Crystal record: Ca2ZnF6 (P-3m1)

This crystal was modelled from Ba2MgF6 (P-3m1) by replacing Mg by Zn, then replacing Ba by Ca.

The geometry is from r2SCAN (our DFT code, 540 eV cutoff) under symmetry constraints. Values from the hybrid HSE06 (VASP) and PBEsol (our DFT code) follow a separate relaxation.

Computing times, on virtual CPUs of a shared AMD EPYC server
Method | k-points | One run
r2SCAN (our DFT code) | 5×5×6 | 26 s on 1 CPU
PBEsol (our DFT code) | 5×5×6 | 18 s on 1 CPU
mBEEF (VASP) | 5×5×6 | not given
DD-PBE0 (our DFT code) | 3×3×3 | 46 s on 1 CPU
HSE06 (VASP) | 3×3×4 | not given
One run is the wall time to compute the 9-atom cell from scratch, at fixed geometry with those k-points, plus any analysis of its bands, orbitals and charges, which differs between methods. One run of DD-PBE0 (our DFT code) leaves out the run for its permittivity. Semilocal runs correct the energies, forces and stresses of HSE06 (VASP) for a coarse k-mesh, and a single run's time leaves them out.

The HSE06 k-mesh is coarse, which can put its gap about 0.05 eV off.

The crystal is trigonal (P-3m1). Its primitive cell in JSON:
{"lattice_angstrom": [[0.0, 4.9232, 2.8424], [0.0, -4.9232, 2.8424], [3.7436, 0.0, 0.0]], "species": ["F", "F", "F", "F", "F", "F", "Zn", "Ca", "Ca"], "fractional": [[0.1832, 0.8168, 0.756], [0.8168, 0.1832, 0.244], [0.1832, 0.3664, 0.756], [0.8168, 0.6336, 0.244], [0.6336, 0.8168, 0.756], [0.3664, 0.1832, 0.244], [0.0, 0.0, 0.0], [0.3333, 0.6667, 0.2608], [0.6667, 0.3333, 0.7392]]}

At 0 K, r2SCAN finds it unstable, with imaginary vibration at the zone centre (down to 184i cm⁻¹).

Property | Method and value
Band gap (eV) | r2SCAN gives 6.23, HSE06 gives 7.63, PBEsol gives 5.31
Formation energy (eV/atom) | r2SCAN gives −3.546, HSE06 gives −3.391, PBEsol gives −3.251
Volume per atom (Å³) | r2SCAN gives 11.64, HSE06 gives 11.95, PBEsol gives 11.61
Mean static permittivity | r2SCAN gives 89.6

In r2SCAN the gap is nearly direct; the valence edge is mainly F p and Zn d; the conduction edge is mainly Ca s, Zn s and F s. The hybrid DD-PBE0 in our DFT code disagrees on the band gap, giving 10.63 eV. The cohesive energies that follow leave out zero-point motion and spin-orbit coupling. Auxiliary-field quantum Monte Carlo (AFQMC, in our DFT code with VASP) gives a cohesive energy of 4.65 ± 0.11 eV/atom at the r2SCAN geometry, while PBEsol gives 4.80, r2SCAN gives 4.74, Hartree-Fock gives 3.49 and the RPA on Hartree-Fock's orbitals gives 4.48.